Relaxed structures: BaPt

Films of BaPt with (11-20) faces were cut to different thicknesses. Each has the bulk's composition, and bare surfaces. The in-plane lattice was held at the bulk's, and all atoms relaxed.

BaPt (P63/mmc), relaxed in r2SCAN (VASP):
{"group": "P6_3/mmc", "cell": {"a": 5.073, "c": 5.462}, "sites": [["Ba", "2c", "1/3", "2/3", 0.25], ["Pt", "2a", 0, 0, 0]]}

BaPt (P63/mmc), relaxed in PBEsol (Quantum ESPRESSO):
{"group": "P6_3/mmc", "cell": {"a": 5.034, "c": 5.378}, "sites": [["Ba", "2c", "1/3", "2/3", 0.25], ["Pt", "2a", 0, 0, 0]]}

BaPt (P63/mmc), relaxed in SCAN (GPAW):
{"group": "P6_3/mmc", "cell": {"a": 5.106, "c": 5.363}, "sites": [["Ba", "2c", "1/3", "2/3", 0.25], ["Pt", "2a", 0, 0, 0]]}

BaPt (P63/mmc), relaxed in SCAN+rVV10 (VASP):
{"group": "P6_3/mmc", "cell": {"a": 5.055, "c": 5.327}, "sites": [["Ba", "2c", "1/3", "2/3", 0.25], ["Pt", "2a", 0, 0, 0]]}

The (11-20) surface of BaPt (P63/mmc), 5.0 Å film, relaxed in r2SCAN (VASP):
8
Lattice="5.4619 0 0 0 8.7874 0 0 0 15.4994" pbc="T T F"
Ba 4.096 2.197 6.104
Ba 1.365 6.591 6.104
Pt 0 0 7.75
Pt 2.731 0 7.75
Pt 0 4.394 7.75
Pt 2.731 4.394 7.75
Ba 1.365 2.197 9.396
Ba 4.096 6.591 9.396

The (11-20) surface of BaPt (P63/mmc), 5.0 Å film, relaxed in PBEsol (Quantum ESPRESSO):
8
Lattice="5.3781 0 0 0 8.719 0 0 0 15.4994" pbc="T T F"
Ba 4.034 2.18 6.1
Ba 1.345 6.539 6.1
Pt 0 0 7.75
Pt 2.689 0 7.75
Pt 0 4.36 7.749
Pt 2.689 4.36 7.749
Ba 1.345 2.18 9.4
Ba 4.034 6.539 9.4

The (11-20) surface of BaPt (P63/mmc), 5.0 Å film, relaxed in SCAN (GPAW):
8
Lattice="5.3633 0 0 0 8.8441 0 0 0 15.4994" pbc="T T F"
Ba 4.022 2.211 6.085
Ba 1.341 6.633 6.085
Pt 0 0 7.75
Pt 2.682 0 7.75
Pt 0 4.422 7.75
Pt 2.682 4.422 7.75
Ba 1.341 2.211 9.414
Ba 4.022 6.633 9.414

The (11-20) surface of BaPt (P63/mmc), 5.0 Å film, relaxed in SCAN+rVV10 (VASP):
8
Lattice="5.3273 0 0 0 8.755 0 0 0 15.4994" pbc="T T F"
Ba 3.996 2.189 6.1
Ba 1.332 6.566 6.1
Pt 0 0 7.75
Pt 2.664 0 7.75
Pt 0 4.378 7.75
Pt 2.664 4.378 7.75
Ba 1.332 2.189 9.4
Ba 3.996 6.566 9.4

The (11-20) surface of BaPt (P63/mmc), 7.5 Å film, relaxed in r2SCAN (VASP):
12
Lattice="5.4619 0 0 0 8.7874 0 0 0 17.9987" pbc="T T F"
Ba 4.096 1.696 6.461
Ba 1.365 7.091 6.461
Pt 0 4.394 6.58
Pt 2.731 4.394 6.58
Pt 0 0 8.999
Pt 2.731 0 8.999
Ba 1.365 2.905 8.999
Ba 4.096 5.882 8.999
Pt 0 4.394 11.418
Pt 2.731 4.394 11.418
Ba 4.096 1.696 11.538
Ba 1.365 7.091 11.538

The (11-20) surface of BaPt (P63/mmc), 7.5 Å film, relaxed in PBEsol (Quantum ESPRESSO):
12
Lattice="5.3781 0 0 0 8.719 0 0 0 17.9987" pbc="T T F"
Ba 4.034 1.659 6.503
Ba 1.345 7.06 6.503
Pt 0 4.36 6.591
Pt 2.689 4.36 6.591
Pt 0 0 8.999
Pt 2.689 0 8.999
Ba 1.345 2.903 8.999
Ba 4.034 5.816 8.999
Pt 0 4.36 11.408
Pt 2.689 4.36 11.408
Ba 4.034 1.659 11.496
Ba 1.345 7.06 11.496

The (11-20) surface of BaPt (P63/mmc), 7.5 Å film, relaxed in SCAN+rVV10 (VASP):
12
Lattice="5.3273 0 0 0 8.755 0 0 0 17.9987" pbc="T T F"
Ba 3.996 1.697 6.457
Ba 1.332 7.058 6.457
Pt 0 4.378 6.582
Pt 2.664 4.378 6.582
Pt 0 0 8.999
Pt 2.664 0 8.999
Ba 1.332 2.899 8.999
Ba 3.996 5.856 8.999
Pt 0 4.378 11.417
Pt 2.664 4.378 11.417
Ba 3.996 1.697 11.542
Ba 1.332 7.058 11.542

The (11-20) surface of BaPt (P63/mmc), 10.0 Å film, relaxed in r2SCAN (VASP):
16
Lattice="5.4619 0 0 0 8.7874 0 0 0 20.4981" pbc="T T F"
Ba 4.096 1.757 6.325
Ba 1.365 7.03 6.325
Pt 0 4.394 6.833
Pt 2.731 4.394 6.833
Pt 0 0 8.677
Pt 2.731 0 8.677
Ba 1.365 2.897 9.153
Ba 4.096 5.89 9.153
Ba 4.096 1.497 11.345
Ba 1.365 7.291 11.345
Pt 0 4.394 11.821
Pt 2.731 4.394 11.821
Pt 0 0 13.665
Pt 2.731 0 13.665
Ba 1.365 2.636 14.173
Ba 4.096 6.151 14.173

The (11-20) surface of BaPt (P63/mmc), 10.0 Å film, relaxed in PBEsol (Quantum ESPRESSO):
16
Lattice="5.3781 0 0 0 8.719 0 0 0 20.4981" pbc="T T F"
Ba 4.034 1.709 6.386
Ba 1.345 7.01 6.386
Pt 0 4.36 6.818
Pt 2.689 4.36 6.818
Pt 0 0 8.715
Pt 2.689 0 8.715
Ba 1.345 2.897 9.158
Ba 4.034 5.822 9.158
Ba 4.034 1.462 11.34
Ba 1.345 7.257 11.34
Pt 0 4.36 11.783
Pt 2.689 4.36 11.783
Pt 0 0 13.681
Pt 2.689 0 13.681
Ba 1.345 2.65 14.113
Ba 4.034 6.069 14.113

The (11-20) surface of BaPt (P63/mmc), 10.0 Å film, relaxed in SCAN+rVV10 (VASP):
16
Lattice="5.3273 0 0 0 8.755 0 0 0 20.4981" pbc="T T F"
Ba 3.996 1.742 6.336
Ba 1.332 7.013 6.336
Pt 0 4.378 6.83
Pt 2.664 4.378 6.83
Pt 0 0 8.685
Pt 2.664 0 8.685
Ba 1.332 2.898 9.159
Ba 3.996 5.857 9.159
Ba 3.996 1.48 11.339
Ba 1.332 7.275 11.339
Pt 0 4.378 11.813
Pt 2.664 4.378 11.813
Pt 0 0 13.668
Pt 2.664 0 13.668
Ba 1.332 2.636 14.162
Ba 3.996 6.119 14.162

The (11-20) surface of BaPt (P63/mmc), 12.5 Å film, relaxed in r2SCAN (VASP):
20
Lattice="5.4619 0 0 0 8.7874 0 0 0 22.9975" pbc="T T F"
Ba 4.096 1.71 6.357
Ba 1.365 7.077 6.357
Pt 0 4.394 6.661
Pt 2.731 4.394 6.661
Pt 0 0 8.823
Pt 2.731 0 8.823
Ba 1.365 2.895 9.025
Ba 4.096 5.892 9.025
Ba 4.096 1.43 11.499
Pt 0 4.394 11.499
Pt 2.731 4.394 11.499
Ba 1.365 7.357 11.499
Ba 1.365 2.895 13.973
Ba 4.096 5.892 13.973
Pt 0 0 14.175
Pt 2.731 0 14.175
Pt 0 4.394 16.336
Pt 2.731 4.394 16.336
Ba 4.096 1.71 16.641
Ba 1.365 7.077 16.641

The (11-20) surface of BaPt (P63/mmc), 12.5 Å film, relaxed in PBEsol (Quantum ESPRESSO):
20
Lattice="5.3781 0 0 0 8.719 0 0 0 22.9975" pbc="T T F"
Ba 4.034 1.672 6.408
Ba 1.345 7.047 6.408
Pt 0 4.36 6.685
Pt 2.689 4.36 6.685
Pt 0 0 8.846
Pt 2.689 0 8.846
Ba 1.345 2.878 9.044
Ba 4.034 5.841 9.044
Ba 4.034 1.417 11.499
Pt 0 4.36 11.499
Pt 2.689 4.36 11.499
Ba 1.345 7.302 11.499
Ba 1.345 2.878 13.954
Ba 4.034 5.841 13.954
Pt 0 0 14.152
Pt 2.689 0 14.152
Pt 0 4.36 16.312
Pt 2.689 4.36 16.312
Ba 4.034 1.672 16.589
Ba 1.345 7.047 16.589

The (11-20) surface of BaPt (P63/mmc), 12.5 Å film, relaxed in SCAN+rVV10 (VASP):
20
Lattice="5.3273 0 0 0 8.755 0 0 0 22.9975" pbc="T T F"
Ba 3.996 1.709 6.36
Ba 1.332 7.046 6.36
Pt 0 4.378 6.66
Pt 2.664 4.378 6.66
Pt 0 0 8.834
Pt 2.664 0 8.834
Ba 1.332 2.892 9.03
Ba 3.996 5.863 9.03
Ba 3.996 1.43 11.499
Pt 0 4.378 11.499
Pt 2.664 4.378 11.499
Ba 1.332 7.325 11.499
Ba 1.332 2.892 13.967
Ba 3.996 5.863 13.967
Pt 0 0 14.164
Pt 2.664 0 14.164
Pt 0 4.378 16.337
Pt 2.664 4.378 16.337
Ba 3.996 1.709 16.637
Ba 1.332 7.046 16.637
